Relaxed structures: CoAu3AgCd3

In CoAu3AgCd3, every Au atom was replaced by Cu, Ru or Pt. Each began in the structure of CoAu3AgCd3, and the atoms and the lattice relaxed within its symmetry.

CoPt3AgCd3 (P4mm), held on the lattice of CoAu3AgCd3, spin-polarized, relaxed in PBE (VASP):
{"group": "P4mm", "cell": {"a": 4.266, "c": 7.987}, "sites": [["Ag", "1a", 0, 0, 0.4838], ["Cd", "1b", 0.5, 0.5, 0.014], ["Cd", "2c", 0, 0.5, 0.739], ["Co", "1a", 0, 0, 0.0449], ["Pt", "1b", 0.5, 0.5, 0.4894], ["Pt", "2c", 0, 0.5, 0.2449]]}
